Relaxed structures: TiTaO4

Films of TiTaO4 with (110) faces were cut to different thicknesses. Each has the bulk's composition, and bare surfaces. Indices refer to the conventional cell of the ordered crystal (I41md). On the tetragonal axes of the simpler crystal in which Ti and Ta aren't told apart, (110) is of the type {100}. The in-plane lattice was held at the bulk's, and all atoms relaxed.

TiTaO4 (I41md), spin-polarized, relaxed in PBEsol (Quantum ESPRESSO):
{"group": "I4_1md", "cell": {"a": 6.682, "c": 5.978}, "sites": [["O", "8b", 0, 0.2998, 0.7481], ["O", "8b", 0, 0.3005, 0.2508], ["Ta", "4a", 0, 0, 0.2556], ["Ti", "4a", 0, 0, 0.7466]]}

The (110) surface of TiTaO4 (I41md), 4.7 Å film, spin-polarized, relaxed in PBEsol (Quantum ESPRESSO):
12
Lattice="5.5909 0.0001 0 -2.3953 5.0518 0 0 0 17.2592" pbc="T T F"
O 0.825 4.793 6.333
O -0.438 2.012 6.528
Ta -0.199 3.64 7.426
Ti 3.787 1.129 7.504
O 3.586 3.097 8.205
O 2.026 0.486 8.391
O 0.828 3.012 8.868
O 4.784 0.571 9.054
Ta 0.999 1.114 9.833
Ti 2.589 3.655 9.756
O -1.635 4.538 10.731
O 2.022 2.267 10.926

The (110) surface of TiTaO4 (I41md), 7.1 Å film, relaxed in PBEsol (Quantum ESPRESSO):
18
Lattice="5.5909 0.0001 0 -2.3953 5.0518 0 0 0 19.6248" pbc="T T F"
O -0.679 2.199 6.478
O 0.858 4.747 6.465
Ti 3.592 1.268 7.438
Ta -0.341 3.729 7.548
O 1.81 0.6 8.246
O 3.436 3.178 8.235
O 4.631 0.629 8.806
O 0.732 3.06 8.916
Ta 0.709 1.122 9.812
Ti 2.489 3.934 9.812
O 2.452 1.973 10.709
O -1.416 4.454 10.818
O -0.234 1.892 11.379
O 1.399 4.466 11.39
Ta 3.515 1.29 12.076
Ti -0.393 3.789 12.186
O 2.278 0.328 13.147
O 3.922 2.809 13.159

The (110) surface of TiTaO4 (I41md), 9.5 Å film, relaxed in PBEsol (Quantum ESPRESSO):
24
Lattice="5.5909 0.0001 0 -2.3953 5.0518 0 0 0 21.9903" pbc="T T F"
O -0.644 2.163 6.482
O 0.895 4.743 6.496
Ti 3.699 1.221 7.508
Ta -0.268 3.681 7.576
O 3.504 3.136 8.235
O 1.95 0.492 8.416
O 4.822 0.636 8.815
O 0.827 2.937 8.871
Ti 2.504 3.897 9.796
Ta 0.832 1.104 9.985
O 2.58 2.014 10.64
O -1.528 4.287 10.793
O 1.267 4.287 11.197
O -0.215 2.014 11.35
Ta 3.627 1.104 12.005
Ti -0.292 3.897 12.194
O 3.622 2.937 13.119
O 2.027 0.636 13.175
O 4.745 0.492 13.575
O 0.709 3.136 13.755
Ta 2.528 3.681 14.414
Ti 0.904 1.221 14.483
O 2.151 2.163 15.509
O -1.9 4.743 15.495
